Crystal record: NdCu2BiO2Se2 (P4mm)

This crystal was built from LaCu2BiO2Se2 (P4mm) by replacing La by Nd.

Method
We optimised the atoms and lattice with plane-wave PBEsol in our DFT code, keeping the symmetry. We then ran the hybrid HSE06 (our DFT code) on the result. For comparison we relaxed it with PBEsol+U (VASP; U = 6 eV on Nd f).

Computing times, on virtual CPUs of a shared AMD EPYC server
Method | k-points | One run
PBEsol (our DFT code) | 10×10×4 | 2.7 min on 4 CPUs
PBEsol+U (VASP) | 10×10×4 | not given
MGGAC (VASP) | 10×10×4 | not given
r2SCAN+SOC (VASP) | 10×10×4 | not given
HISS (our DFT code) | 5×5×3 | 7.9 min on 4 CPUs
HSE06 (our DFT code) | 10×10×4 | 11 min on 16 CPUs
One run is the wall time to compute the 8-atom cell from scratch, at fixed geometry with those k-points, plus any analysis of its bands, orbitals and charges, which differs between methods.

Spin-orbit coupling is left out of the properties listed below, though the crystal holds Bi. PBEsol: Without U the 4f levels lie too near the Fermi level. HSE06: An open 4f shell can settle in one of several states, which need not be the lowest. PBEsol+U: An open 4f shell can settle in one of several states. Bulk NdCu2BiO2Se2 was computed with parallel spins. At its relaxed geometry under PBEsol, the lower of two antiparallel starts ends within 15 meV per magnetic atom, so the true order is left open. A review of the runs doubts the band gap from PBEsol (our DFT code) and HISS (our DFT code), as the run may have ended in a false, metastable or unconverged electronic or spin state.

Properties
Method | Band gap (eV) | Formation energy (eV/atom) | Spin moment per atom (μB) | Volume per atom (Å³)
PBEsol | 0.00 | −1.301 | 0.37 | 16.70
HSE06 | 1.35 | n/a | 0.38 | n/a
PBEsol+U | 0.40 | n/a | 0.38 | 16.84

It has no band gap in PBEsol. With 13×13×6 k-points in place of 10×10×4, PBEsol gives a band gap of 0.18 eV.

Stability
At 0 K, the machine-learned potential MACE-MPA-0 finds no imaginary vibration in a supercell of 32 atoms.

Structure
data_NdCu2BiO2Se2
_symmetry_space_group_name_H-M 'P4mm'
_symmetry_Int_Tables_number 99
_cell_length_a 3.912
_cell_length_b 3.912
_cell_length_c 8.728
_cell_angle_alpha 90
_cell_angle_beta 90
_cell_angle_gamma 90
loop_
_atom_site_label
_atom_site_fract_x
_atom_site_fract_y
_atom_site_fract_z
O1 0 0.5 0.1412
Cu1 0 0.5 0.6511
Se1 0 0 0.4802
Se2 0.5 0.5 0.8262
Nd1 0 0 0.9952
Bi1 0.5 0.5 0.2774